Monoclinic ZrNbNiSi2 from first principles

The starting structure is a calculated one from the Open Quantum Materials Database.

Method
Structure relaxed by r2SCAN in the program VASP. Also run on that structure: the hybrid HSE06 (VASP). Relaxed separately: the machine-learned potential PET-OMat-S.

Computing times, on virtual CPUs of a shared Intel Xeon server
Method | k-points | One run
r2SCAN (VASP) | 9×9×4 | not given
r2SCAN (GPAW) | 9×9×4 | 13 min on 8 CPUs
r2SCAN-L (VASP) | 9×9×4 | not given
HSE06 (VASP) | 8×8×4 | not given
PET-OMat-S | n/a | under 1 s on 1 CPU
One run is the wall time to compute the 10-atom cell from scratch, at fixed geometry with those k-points, plus any analysis of its bands, orbitals and charges, which differs between methods. HSE06 (VASP) takes its exact exchange from every second k-point along each axis.

The properties listed below are for a state with no moment on Ni. HSE06 tends to make a metal's bands too wide and its moments too large, so a GGA is often nearer to measurement. The density of states is a broadened average over interpolated bands, and can be 20% or more from the value at the Fermi level itself.

Structure
The crystal is monoclinic (C2/m). Its primitive cell in fractional coordinates:
a, b, c = 5.285, 5.285, 9.298 Å; α, β, γ = 115.77°, 115.77°, 40.81°
Si 0.3611 0.3611 0.4409
Si 0.6389 0.6389 0.5591
Si 0.4839 0.4839 0.1217
Si 0.5161 0.5161 0.8783
Ni 0.2846 0.2846 0.6418
Ni 0.7154 0.7154 0.3582
Zr 0.1967 0.1967 0.1093
Zr 0.8033 0.8033 0.8907
Nb 0.0118 0.0118 0.6746
Nb 0.9882 0.9882 0.3254

Stability
At 0 K, PET-OMat-S finds no imaginary vibration in a supercell of 40 atoms.

Properties
Property | r2SCAN | HSE06 | PET-OMat-S
Formation energy (eV/atom) | −0.848 | n/a | −0.805
Volume per atom (Å³) | 15.04 | n/a | 15.26
Bulk modulus (GPa) | n/a | n/a | 172
Density of states at E_F (states/eV per atom) | 0.46 | 0.34 | n/a

It has no band gap in r2SCAN, and the states at the Fermi level are mainly Nb d, Ni d and Zr d. It has none in HSE06 either.